Relaxed structures from a DFT study of Ca on In's site in In2O3 (Ia-3)

They can include metastable forms and reference structures, such as a clean host or a free molecule. Learned potentials proposed many of the starting structures, and made any amorphous part.

A periodic cell (CaIn31O48, charge -1), relaxed in r2SCAN:
80
Lattice="0 0 -10.1568 0 10.1568 0 10.1568 0 0" pbc="T T T"
In 7.612 7.273 -10.14
In 2.539 7.958 -10.148
O 3.64 1.336 -9.184
O 6.489 3.733 -9.194
O 1.425 6.395 -9.194
O 8.653 8.761 -9.103
O 9.099 1.502 -8.763
O 0.974 3.642 -8.822
O 6.041 6.484 -8.808
O 4.144 8.723 -8.82
O 6.393 0.965 -8.733
O 3.736 4.106 -8.737
O 8.816 6.01 -8.726
O 1.394 9.1 -8.657
In 5.071 2.53 -7.969
In 10.143 7.616 -7.962
In 7.958 0.011 -7.619
In 2.189 5.072 -7.629
In 7.269 5.063 -7.621
In 2.883 10.136 -7.616
In 10.136 2.543 -7.275
In 5.092 7.618 -7.274
O 1.336 0.975 -6.518
O 8.803 4.114 -6.486
O 3.739 6.04 -6.512
O 6.422 9.191 -6.493
O 4.104 1.421 -6.422
O 6.039 3.647 -6.419
O 0.964 6.49 -6.426
O 9.191 8.731 -6.398
O 1.42 3.737 -6.053
O 8.723 1.338 -6.014
O 6.508 6.416 -6.042
O 3.672 8.805 -6.044
In 5.077 0 -5.081
In 10.156 -0.001 -5.081
In 2.528 2.19 -5.087
In 7.617 2.885 -5.065
In 5.077 5.078 -5.081
In 10.155 5.079 -5.081
In 2.537 7.271 -5.096
In 7.625 7.967 -5.074
O 6.483 1.351 -4.117
O 3.646 3.74 -4.12
O 8.734 6.42 -4.109
O 1.431 8.817 -4.149
O 0.964 1.425 -3.765
O 3.732 0.965 -3.669
O 9.19 3.666 -3.736
O 1.35 6.042 -3.675
O 4.116 6.509 -3.743
O 6.05 8.735 -3.739
O 6.416 4.116 -3.65
O 8.819 9.181 -3.645
In 5.062 2.538 -2.888
In 0.018 7.613 -2.886
In 7.272 0.019 -2.546
In 2.884 5.093 -2.541
In 7.966 5.085 -2.533
In 2.196 10.144 -2.543
In 0.011 2.54 -2.201
In 5.084 7.626 -2.192
O 8.76 1.057 -1.505
O 4.113 3.672 -1.354
O 1.338 4.145 -1.435
O 6.419 6.051 -1.423
O 1.056 8.653 -1.398
O 3.761 9.192 -1.428
O 6.01 1.433 -1.342
O 9.18 6.514 -1.339
O 1.502 1.396 -1.059
O 8.73 3.762 -0.968
O 3.665 6.423 -0.968
O 6.514 8.82 -0.978
Ca 0 0 -0.002
In 5.077 -0.001 -0.003
In 7.615 2.197 -0.014
In 2.542 2.884 -0.022
In 5.077 5.078 -0.002
In 10.156 5.078 -0.002

A periodic cell (CaIn31O48, charge +1), relaxed in r2SCAN:
80
Lattice="0 0 -10.1568 0 10.1568 0 10.1568 0 0" pbc="T T T"
In 2.595 2.937 -10.152
In -0.001 5.032 -10.153
In 5.127 5.081 -10.148
In 7.632 7.315 -10.136
In 7.565 2.249 -10.047
In 2.746 7.824 -9.93
Ca 0.2 0.2 -9.823
O 3.655 1.336 -9.182
O 1.434 6.356 -9.198
O 6.487 3.768 -9.146
O 8.72 8.812 -9.139
O 0.979 3.62 -8.805
O 8.817 5.997 -8.762
O 6.059 6.511 -8.801
O 4.247 8.757 -8.765
O 6.369 0.973 -8.714
O 9.033 1.58 -8.734
O 3.754 4.128 -8.718
O 1.51 8.997 -8.665
In 10.143 7.58 -7.974
In 5.061 2.546 -7.926
In 2.192 5.053 -7.588
In 7.278 5.082 -7.595
In 2.942 10.136 -7.581
In 7.935 10.153 -7.611
In 10.127 2.58 -7.225
In 5.095 7.592 -7.225
O 1.334 0.954 -6.566
O 8.806 4.137 -6.463
O 3.729 6.039 -6.484
O 6.406 9.185 -6.492
O 4.116 1.414 -6.393
O 6.048 3.64 -6.399
O 0.967 6.494 -6.409
O 9.206 8.715 -6.446
O 8.73 1.338 -6.029
O 1.425 3.736 -6.023
O 6.488 6.387 -6.037
O 3.645 8.8 -6.003
In 2.561 2.197 -5.1
In 7.624 2.874 -5.063
In 0.002 5.085 -5.058
In 5.071 5.055 -5.065
In 2.522 7.266 -5.053
In 7.59 7.931 -5.138
In 0.001 10.144 -5.116
In 5.082 10.143 -5.06
O 6.51 1.324 -4.097
O 3.657 3.721 -4.094
O 8.683 6.39 -4.118
O 1.41 8.799 -3.999
O 0.989 1.441 -3.826
O 8.712 9.166 -3.831
O 9.209 3.645 -3.72
O 4.095 6.48 -3.724
O 5.996 8.687 -3.741
O 3.776 0.967 -3.62
O 6.431 4.101 -3.643
O 1.313 6.072 -3.622
In 10.026 7.644 -2.965
In 5.118 2.536 -2.875
In 2.177 0.088 -2.555
In 7.263 10.077 -2.599
In 2.888 5.074 -2.546
In 7.975 5.053 -2.531
In 0.122 2.56 -2.244
In 5.058 7.594 -2.196
O 9.196 0.535 -1.678
O 0.04 9.556 -1.742
O 1.363 4.159 -1.417
O 6.473 6.056 -1.41
O 6.222 1.408 -1.347
O 4.176 3.655 -1.337
O 9.249 6.523 -1.342
O 3.539 9.121 -1.348
O 1.567 1.458 -1.043
O 8.765 3.588 -1.005
O 3.696 6.387 -0.952
O 6.441 8.818 -0.991
In 5.073 0.023 -0.011

A periodic cell (CaIn31O48, charge +3), relaxed in r2SCAN:
80
Lattice="0 0 -10.1568 0 10.1568 0 10.1568 0 0" pbc="T T T"
In 7.585 7.283 -10.145
O 1.363 8.951 -10.076
In 2.928 7.624 -10.024
O 3.624 1.309 -9.226
O 6.486 3.731 -9.21
O 1.453 6.418 -9.122
O 8.621 8.755 -9.055
O 5.985 6.485 -8.852
O 6.369 0.962 -8.777
O 8.985 1.59 -8.76
O 0.976 3.632 -8.839
O 3.731 4.095 -8.784
O 8.8 6.007 -8.773
O 4.124 8.747 -8.757
O 1.18 9.299 -8.68
In 5.067 2.539 -7.987
In 10.056 7.552 -7.928
In 2.926 0.029 -7.606
In 7.923 0.047 -7.59
In 2.213 5.033 -7.601
In 7.253 5.064 -7.647
In 10.131 2.54 -7.284
In 5.098 7.596 -7.243
O 1.331 0.913 -6.531
O 6.044 3.646 -6.452
O 8.803 4.12 -6.529
O 3.728 6.047 -6.519
O 6.41 9.188 -6.516
O 4.111 1.436 -6.448
O 0.97 6.524 -6.41
O 9.214 8.752 -6.373
O 1.41 3.712 -6.08
O 6.515 6.413 -6.075
O 8.749 1.337 -6.012
O 3.617 8.822 -6.031
In 5.083 0.007 -5.12
In 2.549 2.197 -5.127
In 7.618 2.896 -5.105
In 5.088 5.067 -5.118
In 10.149 5.06 -5.129
In 2.539 7.285 -5.058
In 7.614 7.961 -5.107
In 0.007 0.011 -5.026
O 6.494 1.351 -4.17
O 3.662 3.727 -4.171
O 8.703 6.394 -4.158
O 1.019 1.44 -3.769
O 9.192 3.677 -3.778
O 4.115 6.484 -3.784
O 6.057 8.739 -3.784
O 1.435 8.799 -3.838
O 3.781 0.98 -3.704
O 6.422 4.121 -3.679
O 1.337 6.015 -3.697
O 8.826 9.166 -3.62
In 5.097 2.553 -2.95
In 10.1 7.527 -2.997
In 7.23 0.028 -2.603
In 2.881 5.012 -2.625
In 7.976 5.082 -2.575
In 2.329 0.106 -2.523
In 0.003 2.585 -2.264
In 5.135 7.578 -2.287
O 8.673 1.172 -1.623
O 5.966 1.416 -1.373
O 4.1 3.593 -1.39
O 1.349 4.125 -1.443
O 6.487 6.056 -1.444
O 3.695 9.051 -1.435
O 9.291 6.636 -1.323
O 1.425 1.342 -1.069
O 3.763 6.274 -1.093
O 8.748 3.819 -0.995
O 6.49 8.826 -1.007
Ca 9.847 0.159 -0.051
In 7.551 2.265 -0.084
In 5.137 4.994 -0.071
In 2.529 2.864 -0.035
In 0.025 5.091 -0.007
In 5.051 10.143 -0.041

A periodic cell (CaIn31O48, atomic moments summing to 0.9 μB), relaxed in r2SCAN:
80
Lattice="0 0 -10.1568 0 10.1568 0 10.1568 0 0" pbc="T T T"
In 7.606 7.276 -10.144
In 2.54 7.951 -10.149
O 3.636 1.335 -9.189
O 6.484 3.737 -9.194
O 1.418 6.395 -9.193
O 8.652 8.764 -9.1
O 9.087 1.503 -8.765
O 0.967 3.641 -8.827
O 6.037 6.489 -8.81
O 4.133 8.726 -8.82
O 6.387 0.969 -8.738
O 3.731 4.105 -8.742
O 8.811 6.019 -8.728
O 1.39 9.097 -8.661
In 5.064 2.534 -7.966
In 10.14 7.613 -7.956
In 7.945 0.014 -7.616
In 2.189 5.07 -7.628
In 7.263 5.068 -7.62
In 2.878 10.141 -7.615
In 10.134 2.549 -7.277
In 5.085 7.617 -7.273
O 1.328 0.974 -6.521
O 8.801 4.118 -6.49
O 3.735 6.042 -6.514
O 6.417 9.192 -6.494
O 4.098 1.42 -6.425
O 6.036 3.649 -6.421
O 0.962 6.492 -6.426
O 9.184 8.734 -6.398
O 1.414 3.738 -6.057
O 8.719 1.342 -6.022
O 6.504 6.418 -6.045
O 3.665 8.808 -6.045
In 5.073 0.002 -5.082
In 10.152 0.001 -5.083
In 2.528 2.196 -5.092
In 7.611 2.889 -5.07
In 5.073 5.08 -5.083
In 10.151 5.081 -5.083
In 2.537 7.271 -5.094
In 7.619 7.964 -5.072
O 6.482 1.353 -4.12
O 3.643 3.742 -4.121
O 8.733 6.423 -4.107
O 1.428 8.817 -4.143
O 0.963 1.425 -3.767
O 3.73 0.969 -3.67
O 9.185 3.668 -3.74
O 6.413 4.119 -3.652
O 1.346 6.043 -3.674
O 4.112 6.511 -3.744
O 6.048 8.74 -3.739
O 8.818 9.187 -3.645
In 5.062 2.544 -2.893
In 0.013 7.612 -2.886
In 7.27 0.02 -2.551
In 2.883 5.093 -2.546
In 7.959 5.09 -2.537
In 2.2 10.146 -2.55
In 0.007 2.547 -2.21
In 5.083 7.625 -2.197
O 8.757 1.063 -1.504
O 4.111 3.672 -1.355
O 1.336 4.14 -1.437
O 6.417 6.055 -1.423
O 1.056 8.66 -1.399
O 3.757 9.191 -1.428
O 6.013 1.435 -1.346
O 9.181 6.518 -1.337
O 1.495 1.397 -1.065
O 8.729 3.765 -0.972
O 3.662 6.423 -0.971
O 6.511 8.825 -0.976
In 5.073 0.001 -0.005
Ca 10.152 0.003 -0.003
In 7.606 2.208 -0.017
In 2.541 2.885 -0.022
In 5.073 5.081 -0.004
In 10.152 5.08 -0.004

A periodic cell (CaIn31O48, charge +2, atomic moments summing to 0.9 μB), relaxed in r2SCAN:
80
Lattice="0 0 -10.1568 0 10.1568 0 10.1568 0 0" pbc="T T T"
In 7.582 7.284 -10.145
O 1.37 8.969 -10.072
In 2.941 7.622 -10.016
O 3.61 1.306 -9.221
O 6.491 3.733 -9.208
O 1.446 6.436 -9.134
O 8.629 8.754 -9.06
O 5.981 6.486 -8.851
O 6.363 0.961 -8.771
O 8.992 1.589 -8.764
O 0.976 3.64 -8.841
O 3.736 4.099 -8.78
O 8.796 6 -8.779
O 4.123 8.751 -8.751
O 1.181 9.309 -8.679
In 5.07 2.541 -7.992
In 10.037 7.539 -7.922
In 2.94 0.036 -7.594
In 7.926 0.049 -7.593
In 2.212 5.036 -7.606
In 7.254 5.059 -7.647
In 10.127 2.545 -7.288
In 5.103 7.595 -7.238
O 1.334 0.911 -6.533
O 6.04 3.647 -6.452
O 8.803 4.123 -6.529
O 3.73 6.052 -6.522
O 6.412 9.185 -6.516
O 4.118 1.44 -6.443
O 0.97 6.518 -6.415
O 9.218 8.75 -6.372
O 1.414 3.711 -6.081
O 6.522 6.411 -6.074
O 8.755 1.338 -6.014
O 3.617 8.823 -6.025
In 5.094 0.009 -5.119
In 2.55 2.197 -5.127
In 7.618 2.894 -5.107
In 5.088 5.07 -5.119
In 10.149 5.059 -5.132
In 2.541 7.275 -5.061
In 7.617 7.965 -5.106
In 10.155 0.013 -5.028
O 6.496 1.352 -4.168
O 3.663 3.725 -4.175
O 8.701 6.392 -4.157
O 1.017 1.438 -3.769
O 9.194 3.675 -3.781
O 4.115 6.482 -3.779
O 6.055 8.734 -3.784
O 1.437 8.797 -3.842
O 3.784 0.979 -3.706
O 6.424 4.123 -3.682
O 1.338 6.014 -3.695
O 8.829 9.165 -3.614
In 10.098 7.524 -3.005
In 5.101 2.554 -2.943
In 7.223 0.027 -2.598
In 2.885 5.008 -2.621
In 7.974 5.079 -2.575
In 2.333 0.106 -2.535
In 10.152 2.583 -2.262
In 5.134 7.577 -2.282
O 8.675 1.169 -1.628
O 5.966 1.411 -1.374
O 4.099 3.596 -1.392
O 1.344 4.116 -1.449
O 6.487 6.053 -1.444
O 3.683 9.054 -1.428
O 9.297 6.643 -1.324
O 1.429 1.325 -1.065
O 3.762 6.277 -1.086
O 8.736 3.82 -0.998
O 6.48 8.82 -1.005
Ca 9.829 0.167 -0.053
In 7.546 2.258 -0.084
In 5.139 4.985 -0.073
In 2.532 2.873 -0.035
In 0.018 5.081 -0.013
In 5.055 10.152 -0.04

A periodic cell (CaIn31O48, charge -1), relaxed in r2SCAN:
80
Lattice="0 0 -10.1568 0 10.1568 0 10.1568 0 0" pbc="T T T"
In 7.609 2.187 -10.154
In 5.072 5.084 -10.152
In 2.537 7.96 -10.152
In 5.074 10.141 -10.155
O 3.728 1.396 -9.267
O 6.503 3.735 -9.194
O 1.425 6.392 -9.199
O 8.687 8.811 -9.193
O 4.164 8.641 -8.893
O 9.184 1.425 -8.818
O 0.967 3.64 -8.817
O 6.064 6.482 -8.81
O 1.272 9.136 -8.793
O 6.427 0.964 -8.734
O 3.736 4.128 -8.734
O 8.82 6.039 -8.74
In 5.071 2.534 -7.96
In 10.151 7.619 -7.976
Ca 2.886 -0.001 -7.62
In 2.191 5.078 -7.62
In 7.278 5.078 -7.62
In 7.956 10.156 -7.62
In 10.151 2.537 -7.264
In 5.071 7.622 -7.28
O 8.82 4.116 -6.5
O 3.736 6.027 -6.505
O 6.427 9.191 -6.505
O 1.272 1.021 -6.448
O 6.064 3.673 -6.43
O 0.968 6.514 -6.423
O 9.184 8.73 -6.422
O 4.165 1.515 -6.347
O 8.688 1.343 -6.047
O 1.426 3.763 -6.04
O 6.504 6.421 -6.046
O 3.728 8.759 -5.973
In 5.074 0.015 -5.085
In 10.143 0.016 -5.079
In 2.537 2.195 -5.087
In 7.607 2.888 -5.08
In 0.003 5.087 -5.081
In 5.073 5.071 -5.087
In 2.553 7.277 -5.076
In 7.61 7.969 -5.085
O 6.506 1.347 -4.098
O 3.648 3.74 -4.104
O 8.727 6.423 -4.114
O 1.413 8.818 -4.12
O 0.962 1.431 -3.718
O 9.186 3.658 -3.736
O 6.417 4.112 -3.654
O 1.342 6.051 -3.654
O 4.119 6.487 -3.732
O 6.052 8.735 -3.736
O 8.81 9.192 -3.657
O 3.731 0.973 -3.636
In 5.072 2.534 -2.882
In 10.153 7.62 -2.895
In 2.187 0 -2.542
In 7.268 -0.001 -2.542
In 2.884 5.078 -2.542
In 7.96 5.077 -2.542
In 10.153 2.535 -2.189
In 5.071 7.621 -2.2
O 8.81 0.963 -1.425
O 4.118 3.669 -1.351
O 1.342 4.104 -1.429
O 6.417 6.043 -1.429
O 0.962 8.724 -1.366
O 3.731 9.183 -1.447
O 6.052 1.42 -1.347
O 9.187 6.497 -1.347
O 1.414 1.338 -0.963
O 8.728 3.733 -0.97
O 3.648 6.415 -0.98
O 6.506 8.808 -0.985
In 2.554 2.879 -0.007
In 0.003 5.067 -0.002
In 7.606 7.266 -0.004
In 10.144 10.139 -0.004

A periodic cell (CaIn31O48, charge +1), relaxed in r2SCAN:
80
Lattice="0 0 -10.1568 0 10.1568 0 10.1568 0 0" pbc="T T T"
In 7.626 7.275 -10.15
O 3.734 1.404 -9.288
O 6.507 3.74 -9.184
O 8.772 8.808 -9.182
O 1.401 6.58 -9.14
O 9.107 1.466 -8.861
O 4.09 8.615 -8.917
O 0.977 3.705 -8.838
O 6.063 6.503 -8.812
O 6.398 0.958 -8.727
O 3.732 4.142 -8.743
O 8.817 6.027 -8.735
O 0.989 9.642 -8.183
In 5.068 2.556 -7.962
In 10.068 7.572 -7.871
Ca 3.102 0.001 -7.617
In 7.938 0 -7.618
In 2.204 5.079 -7.618
In 7.267 5.078 -7.617
In 10.068 2.583 -7.365
In 5.067 7.601 -7.274
O 0.983 0.511 -7.055
O 8.818 4.128 -6.502
O 3.733 6.014 -6.493
O 6.397 9.198 -6.51
O 6.064 3.653 -6.424
O 0.977 6.451 -6.399
O 9.106 8.69 -6.377
O 4.092 1.543 -6.318
O 8.773 1.348 -6.054
O 1.401 3.575 -6.098
O 6.506 6.417 -6.051
O 3.734 8.754 -5.948
In 5.084 0.011 -5.055
In 7.626 2.881 -5.086
In 0.013 5.05 -5.067
In 5.111 5.087 -5.079
In 2.57 7.261 -5.052
In 10.092 10.096 -5.063
In 2.628 2.271 -4.988
In 7.583 7.934 -5.046
O 6.526 1.342 -4.116
O 3.696 3.785 -4.083
O 8.751 6.408 -4.1
O 1.413 8.81 -4.076
O 0.996 1.403 -3.863
O 9.213 3.636 -3.749
O 6.454 4.114 -3.66
O 4.142 6.496 -3.729
O 6.067 8.742 -3.726
O 3.759 0.997 -3.602
O 1.357 6.036 -3.648
O 8.822 9.158 -3.609
In 5.13 2.559 -2.869
In 0.015 7.608 -2.857
In 2.213 -0.001 -2.54
In 7.278 0 -2.54
In 2.912 5.078 -2.54
In 7.986 5.078 -2.54
In 0.015 2.547 -2.223
In 5.13 7.598 -2.211
O 8.822 0.997 -1.47
O 3.759 9.159 -1.477
O 6.067 1.413 -1.354
O 4.142 3.661 -1.351
O 1.357 4.119 -1.431
O 6.454 6.042 -1.42
O 9.213 6.521 -1.331
O 0.995 8.752 -1.216
O 1.413 1.345 -1.002
O 8.752 3.749 -0.98
O 3.696 6.372 -0.997
O 6.526 8.814 -0.963
In 2.627 7.885 -0.09
In 10.092 0.059 -0.017
In 7.584 2.222 -0.034
In 2.571 2.896 -0.029
In 0.013 5.107 -0.013
In 5.111 5.069 -0.001
In 5.083 10.145 -0.024

A periodic cell (CaIn31O48, atomic moments summing to 0.9 μB), relaxed in r2SCAN:
80
Lattice="0 0 -10.1568 0 10.1568 0 10.1568 0 0" pbc="T T T"
In 7.615 2.19 -10.154
O 3.73 1.395 -9.264
O 6.503 3.74 -9.19
O 1.42 6.394 -9.198
O 8.696 8.812 -9.194
O 4.163 8.637 -8.895
O 9.186 1.424 -8.818
O 0.968 3.644 -8.818
O 6.058 6.49 -8.811
O 1.277 9.131 -8.793
O 6.424 0.968 -8.735
O 3.737 4.122 -8.733
O 8.811 6.041 -8.74
In 5.074 2.536 -7.958
In 10.148 7.613 -7.971
In 7.957 0.001 -7.622
In 2.19 5.077 -7.62
In 7.279 5.076 -7.616
Ca 2.884 10.155 -7.618
In 10.147 2.543 -7.27
In 5.072 7.617 -7.274
O 1.275 1.023 -6.451
O 8.817 4.115 -6.5
O 3.737 6.029 -6.508
O 6.426 9.188 -6.507
O 6.061 3.667 -6.426
O 0.968 6.51 -6.422
O 9.184 8.734 -6.423
O 4.157 1.516 -6.344
O 6.503 6.418 -6.05
O 8.696 1.344 -6.046
O 1.421 3.759 -6.04
O 3.732 8.758 -5.973
In 5.08 0.015 -5.077
In 10.141 0.016 -5.074
In 2.531 2.202 -5.076
In 7.612 2.887 -5.073
In 0.001 5.087 -5.077
In 5.071 5.072 -5.083
In 2.55 7.271 -5.074
In 7.612 7.965 -5.084
O 6.51 1.346 -4.098
O 3.646 3.741 -4.104
O 8.727 6.423 -4.114
O 1.418 8.819 -4.123
O 0.961 1.429 -3.718
O 9.186 3.659 -3.736
O 6.416 4.112 -3.656
O 1.341 6.051 -3.654
O 4.116 6.487 -3.733
O 6.057 8.735 -3.736
O 8.815 9.189 -3.657
O 3.733 0.974 -3.637
In 5.073 2.538 -2.882
In 10.154 7.617 -2.893
In 2.189 0.002 -2.542
In 2.881 5.077 -2.542
In 7.958 5.079 -2.542
In 7.274 10.155 -2.542
In 10.152 2.537 -2.191
In 5.074 7.618 -2.204
O 8.812 0.964 -1.426
O 4.115 3.667 -1.351
O 1.34 4.104 -1.431
O 6.417 6.046 -1.425
O 0.964 8.727 -1.368
O 3.732 9.182 -1.444
O 6.057 1.422 -1.348
O 9.188 6.497 -1.347
O 1.415 1.337 -0.962
O 8.726 3.734 -0.97
O 3.648 6.415 -0.979
O 6.504 8.811 -0.982
In 2.548 2.88 -0.01
In 0 5.067 -0.005
In 5.07 5.08 -0.002
In 7.612 7.271 -0.011
In 2.529 7.951 -0.008
In 5.077 10.147 -0.006
In 10.142 10.142 -0.008

A periodic cell (CaIn63O96, charge -1), relaxed in r2SCAN:
160
Lattice="-10.1568 -10.1568 0 -10.1568 0 -10.1568 0 -10.1568 -10.1568" pbc="T T T"
O -11.632 -11.497 -19.346
O -14.268 -13.807 -18.972
O -16.574 -16.177 -18.887
In -13.034 -15.229 -17.776
In -12.362 -10.157 -17.774
In -15.234 -12.696 -17.429
In -10.162 -7.619 -17.418
O -16.575 -14.26 -16.659
O -13.904 -11.124 -16.66
O -14.242 -16.633 -16.583
O -11.133 -11.582 -16.577
O -8.882 -9.133 -16.599
O -16.147 -18.799 -16.5
O -18.883 -16.545 -16.196
O -13.808 -13.887 -16.203
O -11.633 -8.818 -16.203
In -15.232 -20.3 -15.239
In -12.695 -17.426 -15.238
In -15.235 -15.238 -15.239
In -17.771 -13.038 -15.235
In -12.694 -12.348 -15.238
In -10.169 -10.137 -15.229
In -7.618 -7.958 -15.238
O -13.795 -18.966 -14.255
O -16.659 -16.566 -14.256
O -11.58 -13.892 -14.266
O -8.738 -11.496 -14.262
O -13.818 -8.815 -14.262
O -11.119 -16.657 -13.894
O -16.2 -13.806 -13.901
O -14.266 -11.581 -13.898
O -9.188 -8.726 -13.863
O -11.127 -6.502 -13.892
O -13.892 -16.201 -13.81
O -18.97 -14.262 -13.809
O -8.811 -14.265 -13.808
O -11.5 -11.123 -13.808
O -6.417 -9.185 -13.785
In -15.236 -17.774 -13.04
In -10.155 -12.692 -13.042
In -17.426 -15.236 -12.697
In -12.349 -15.235 -12.696
In -13.039 -10.156 -12.695
In -7.962 -10.154 -12.694
In -2.883 -10.158 -12.696
In -12.351 -5.079 -12.696
In -15.236 -12.695 -12.352
In -5.08 -12.693 -12.358
In -10.154 -17.777 -12.35
In -10.157 -7.618 -12.343
O -11.501 -19.347 -11.584
O -8.812 -16.205 -11.583
O -13.892 -14.268 -11.582
O -16.574 -11.128 -11.606
O -6.423 -11.128 -11.578
O -11.495 -9.191 -11.576
O -8.813 -6.05 -11.584
O -11.119 -13.814 -11.499
O -19.345 -11.586 -11.529
O -9.188 -11.583 -11.494
O -14.254 -8.735 -11.505
O -4.11 -8.731 -11.494
O -6.043 -6.507 -11.492
O -11.127 -3.656 -11.502
O -11.58 -16.579 -11.126
O -16.66 -13.904 -11.137
O -6.503 -13.889 -11.124
O -13.796 -11.504 -11.136
O -3.662 -11.499 -11.129
O -8.73 -8.818 -11.11
O -11.583 -6.422 -11.123
In -7.601 -17.433 -10.162
In -10.151 -15.241 -10.154
In -5.078 -15.233 -10.154
In -12.694 -13.045 -10.155
In -17.774 -12.355 -10.154
In -7.615 -12.352 -10.155
In -15.233 -10.169 -10.151
In -10.154 -10.158 -10.154
In -5.08 -10.157 -10.159
In -12.699 -7.965 -10.153
In -2.539 -7.966 -10.154
In -7.615 -7.275 -10.156
In -10.154 -5.082 -10.159
In -5.078 -5.075 -10.153
In -12.704 -2.885 -10.161
O -16.575 -8.755 -9.263
O -8.73 -13.891 -9.189
O -11.574 -11.504 -9.189
O -6.504 -8.819 -9.187
O -13.804 -6.414 -9.19
O -3.651 -6.425 -9.188
O -8.725 -3.769 -9.196
O -16.148 -11.672 -8.891
O -9.185 -16.663 -8.814
O -14.243 -13.834 -8.808
O -6.045 -11.583 -8.815
O -11.115 -8.733 -8.815
O -0.977 -8.733 -8.816
O -9.187 -6.513 -8.817
O -8.882 -1.024 -8.793
O -11.487 -14.271 -8.73
O -8.811 -11.126 -8.73
O -13.871 -9.191 -8.729
O -3.747 -9.19 -8.732
O -6.418 -6.054 -8.733
O -11.498 -4.113 -8.739
In -10.153 -12.697 -7.962
In -15.235 -7.618 -7.955
In -5.077 -7.618 -7.963
In -10.161 -2.538 -7.975
In -7.961 -15.233 -7.617
Ca -17.427 -10.157 -7.617
In -12.343 -10.157 -7.617
In -7.271 -10.156 -7.619
In -7.961 -5.08 -7.619
In -2.878 -5.082 -7.615
In -10.152 -7.618 -7.274
In -5.08 -2.538 -7.278
O -13.872 -11.122 -6.505
O -8.811 -9.189 -6.506
O -11.487 -6.043 -6.505
O -1.342 -6.044 -6.497
O -6.418 -4.136 -6.505
O -9.186 -13.799 -6.419
O -11.115 -11.582 -6.42
O -6.046 -8.732 -6.422
O -4.112 -6.506 -6.421
O -9.185 -3.649 -6.42
O -6.504 -11.495 -6.049
O -11.575 -8.81 -6.045
O -8.731 -6.422 -6.046
O -3.648 -3.742 -6.044
O -6.418 -1.401 -5.969
In -10.155 -15.23 -5.077
In -12.699 -12.348 -5.082
In -10.154 -10.156 -5.082
In -5.08 -10.156 -5.076
In -7.616 -7.962 -5.08
In -2.548 -7.272 -5.076
In -10.15 -5.072 -5.081
In -5.079 -5.081 -5.081
In -7.601 -2.88 -5.072
O -8.729 -11.494 -4.126
O -6.503 -6.426 -4.112
O -1.426 -3.735 -4.112
O -11.495 -11.122 -3.659
O -6.422 -9.186 -3.657
O -9.189 -8.729 -3.742
O -3.737 -6.046 -3.652
O -6.038 -3.674 -3.724
O -4.097 -1.421 -3.73
In -10.157 -12.695 -2.893
In -5.078 -7.62 -2.878
In -7.962 -10.159 -2.542
In -7.27 -5.079 -2.539
O -6.038 -6.484 -1.354
O -3.737 -4.11 -1.427
O -8.739 -8.817 -0.973
In -0.012 -0.02 -0.006
